Relaxed structures: TeBr

Shear strain was applied to TeBr between [010] and [100]. The strain is the decrease of the right angle between them, in hundredths of a radian. Only the atoms relaxed in the strained cells.

TeBr (C2/m), relaxed in r2SCAN+D3(BJ) (VASP):
{"group": "C2/m", "cell": {"a": 14.539, "b": 4.093, "c": 11.37, "beta": 128.28}, "sites": [["Br", "4i", 0.1041, 0, 0.436], ["Br", "4i", 0.1539, 0.5, 0.1852], ["Te", "4i", 0.0746, 0, 0.8429], ["Te", "4i", 0.1987, 0.5, 0.8096]]}

TeBr (C2/m), relaxed in rev-vdW-DF2 (Quantum ESPRESSO):
{"group": "C2/m", "cell": {"a": 14.488, "b": 4.117, "c": 11.302, "beta": 128.05}, "sites": [["Br", "4i", 0.1069, 0, 0.4412], ["Br", "4i", 0.1504, 0.5, 0.1853], ["Te", "4i", 0.0743, 0, 0.8419], ["Te", "4i", 0.2002, 0.5, 0.8088]]}

TeBr (C2/m), +1.12% shear strain between [010] and [100], relaxed in r2SCAN+D3(BJ) (VASP):
{"group": "P-1", "cell": {"a": 4.093, "b": 7.529, "c": 9.159, "alpha": 85.29, "beta": 77.11, "gamma": 74.87}, "sites": [["Br", "2i", 0.1039, 0.2278, 0.564], ["Br", "2i", 0.3396, 0.1228, 0.1851], ["Te", "2i", 0.0777, 0.6939, 0.157], ["Te", "2i", 0.3033, 0.5877, 0.8096]]}

TeBr (C2/m), +1.12% shear strain between [010] and [100], relaxed in rev-vdW-DF2 (Quantum ESPRESSO):
{"group": "P-1", "cell": {"a": 4.117, "b": 7.508, "c": 9.138, "alpha": 84.92, "beta": 77.0, "gamma": 74.73}, "sites": [["Br", "2i", 0.1079, 0.2275, 0.5587], ["Br", "2i", 0.3428, 0.1155, 0.1852], ["Te", "2i", 0.0771, 0.6934, 0.1581], ["Te", "2i", 0.3017, 0.5916, 0.8088]]}

TeBr (C2/m), +2.25% shear strain between [010] and [100], relaxed in r2SCAN+D3(BJ) (VASP):
{"group": "P-1", "cell": {"a": 4.093, "b": 7.507, "c": 9.158, "alpha": 85.42, "beta": 77.12, "gamma": 75.47}, "sites": [["Br", "2i", 0.1036, 0.2281, 0.564], ["Br", "2i", 0.3329, 0.1227, 0.1849], ["Te", "2i", 0.0808, 0.6938, 0.157], ["Te", "2i", 0.3052, 0.5878, 0.8097]]}

TeBr (C2/m), +2.25% shear strain between [010] and [100], relaxed in rev-vdW-DF2 (Quantum ESPRESSO):
{"group": "P-1", "cell": {"a": 4.118, "b": 7.486, "c": 9.137, "alpha": 85.05, "beta": 77.02, "gamma": 75.33}, "sites": [["Br", "2i", 0.1088, 0.2277, 0.5587], ["Br", "2i", 0.3359, 0.1155, 0.185], ["Te", "2i", 0.0801, 0.6933, 0.158], ["Te", "2i", 0.3036, 0.5917, 0.8089]]}

TeBr (C2/m), +3.38% shear strain between [010] and [100], relaxed in r2SCAN+D3(BJ) (VASP):
{"group": "P-1", "cell": {"a": 4.093, "b": 7.486, "c": 9.158, "alpha": 85.55, "beta": 77.14, "gamma": 76.08}, "sites": [["Br", "2i", 0.1031, 0.2285, 0.5639], ["Br", "2i", 0.3266, 0.1229, 0.1847], ["Te", "2i", 0.0841, 0.6937, 0.157], ["Te", "2i", 0.3071, 0.5879, 0.8097]]}

TeBr (C2/m), +3.38% shear strain between [010] and [100], relaxed in rev-vdW-DF2 (Quantum ESPRESSO):
{"group": "P-1", "cell": {"a": 4.118, "b": 7.464, "c": 9.137, "alpha": 85.18, "beta": 77.04, "gamma": 75.93}, "sites": [["Br", "2i", 0.1097, 0.228, 0.5588], ["Br", "2i", 0.329, 0.1156, 0.1847], ["Te", "2i", 0.083, 0.6933, 0.1579], ["Te", "2i", 0.3056, 0.5917, 0.8089]]}
